Relaxed structures: CdZnTe2

The amount of As in CdZnTe2 was varied, by putting it in place of one Te atom (next to 1 Cd and 3 Zn) in cells of 36, 16 and 8 atoms. In each cell the atoms and the lattice relaxed.

As substituting for Te (next to 1 Cd and 3 Zn) in CdZnTe2 (P3m1), 5.56% As, relaxed in r2SCAN (VASP):
{"group": "R3m", "cell": {"a": 13.28, "c": 22.148}, "sites": [["As", "3a", 0, 0, 0.5749], ["Cd", "3a", 0, 0, 0.1132], ["Cd", "3a", 0, 0, 0.4583], ["Cd", "3a", 0, 0, 0.7806], ["Cd", "18c", 0.0005, 0.3343, 0.1137], ["Te", "3a", 0, 0, 0.2403], ["Te", "3a", 0, 0, 0.9075], ["Te", "9b", 0.2177, 0.1089, 0.3973], ["Te", "9b", 0.2217, 0.1109, 0.7288], ["Te", "9b", 0.2219, 0.4439, 0.7297], ["Te", "18c", 0.0028, 0.3349, 0.2408], ["Zn", "9b", 0.2022, 0.1011, 0.608], ["Zn", "9b", 0.2214, 0.4428, 0.6096], ["Zn", "9b", 0.2218, 0.4436, 0.9444]]}

As substituting for Te (next to 1 Cd and 3 Zn) in CdZnTe2 (P3m1), 5.56% As, relaxed in PBEsol (VASP):
{"group": "R3m", "cell": {"a": 13.169, "c": 21.931}, "sites": [["As", "3a", 0, 0, 0.575], ["Cd", "3a", 0, 0, 0.1131], ["Cd", "3a", 0, 0, 0.4579], ["Cd", "3a", 0, 0, 0.7804], ["Cd", "18c", 0.0004, 0.3326, 0.4471], ["Te", "3a", 0, 0, 0.2402], ["Te", "3a", 0, 0, 0.9075], ["Te", "9b", 0.2175, 0.1087, 0.3974], ["Te", "9b", 0.2219, 0.4437, 0.7299], ["Te", "9b", 0.2219, 0.111, 0.7289], ["Te", "18c", 0.003, 0.335, 0.2409], ["Zn", "9b", 0.2032, 0.1016, 0.6079], ["Zn", "9b", 0.2216, 0.4432, 0.6096], ["Zn", "9b", 0.2218, 0.4437, 0.944]]}

As substituting for Te (next to 1 Cd and 3 Zn) in CdZnTe2 (P3m1), 12.5% As, relaxed in r2SCAN (VASP):
16
Lattice="-2.1932 3.7811 7.3751 2.1779 -3.7899 7.3751 4.4081 7.5923 -0.0093" pbc="T T T"
Te 2.193 1.242 2.87
Te 4.415 5.073 2.867
Zn 2.201 3.795 3.63
Zn 4.244 7.692 3.603
Te 2.244 3.819 6.302
Te 4.396 7.54 6.282
Cd 2.168 1.267 7.436
Cd -0.004 5.029 7.436
Cd 2.216 8.851 7.445
Cd 4.397 5.062 7.681
Te 2.164 1.274 10.245
As 4.393 5.06 10.269
Zn 2.372 3.893 10.978
Zn 4.404 7.396 10.978
Te 2.193 3.79 13.652
Te 4.349 7.604 13.657

As substituting for Te (next to 1 Cd and 3 Zn) in CdZnTe2 (P3m1), 12.5% As, relaxed in PBEsol (VASP):
16
Lattice="-2.1736 3.749 7.3051 2.1599 -3.7568 7.3051 4.3735 7.529 -0.0082" pbc="T T T"
Te 2.175 1.227 2.847
Te 4.386 5.034 2.843
Zn 2.188 3.765 3.587
Zn 4.216 7.623 3.569
Te 2.231 3.79 6.239
Te 4.365 7.475 6.224
Cd 2.149 1.26 7.368
Cd -0.001 4.984 7.368
Cd 2.203 8.778 7.373
Cd 4.362 5.02 7.603
Te 2.143 1.266 10.152
As 4.357 5.017 10.172
Zn 2.344 3.856 10.873
Zn 4.369 7.342 10.874
Te 2.176 3.758 13.528
Te 4.315 7.545 13.529

As substituting for Te (next to 1 Cd and 3 Zn) in CdZnTe2 (P3m1), 25% As, relaxed in r2SCAN (VASP):
8
Lattice="4.2994 0 0 -2.1497 -3.7234 0 0 0 -14.8503" pbc="T T T"
Cd 0 -2.482 -14.801
Te 0 -2.482 -11.988
Zn 0 0 -11.075
Te 0 0 -8.457
Cd 0 -2.482 -7.076
As 0 -2.482 -4.5
Zn 0 0 -3.98
Te 0 0 -1.212

As substituting for Te (next to 1 Cd and 3 Zn) in CdZnTe2 (P3m1), 25% As, relaxed in PBEsol (VASP):
8
Lattice="4.2608 0 0 -2.1304 -3.69 0 0 0 -14.7236" pbc="T T T"
Cd 0 -2.46 -14.675
Te 0 -2.46 -11.888
Zn 0 0 -10.974
Te 0 0 -8.376
Cd 0 -2.46 -7.011
As 0 -2.46 -4.45
Zn 0 0 -3.959
Te 0 0 -1.216

As substituting for Te (next to 1 Cd and 3 Zn) in CdZnTe2 (P3m1), 25% As, relaxed in r2SCAN+D3(BJ) (GPAW):
8
Lattice="4.2588 0 0 -2.1294 -3.6883 0 0 0 -14.7462" pbc="T T T"
Cd 0 -2.459 -14.691
Te 0 -2.459 -11.904
Zn 0 0 -10.993
Te 0 0 -8.399
Cd 0 -2.459 -7.024
As 0 -2.459 -4.465
Zn 0 0 -3.96
Te 0 0 -1.211
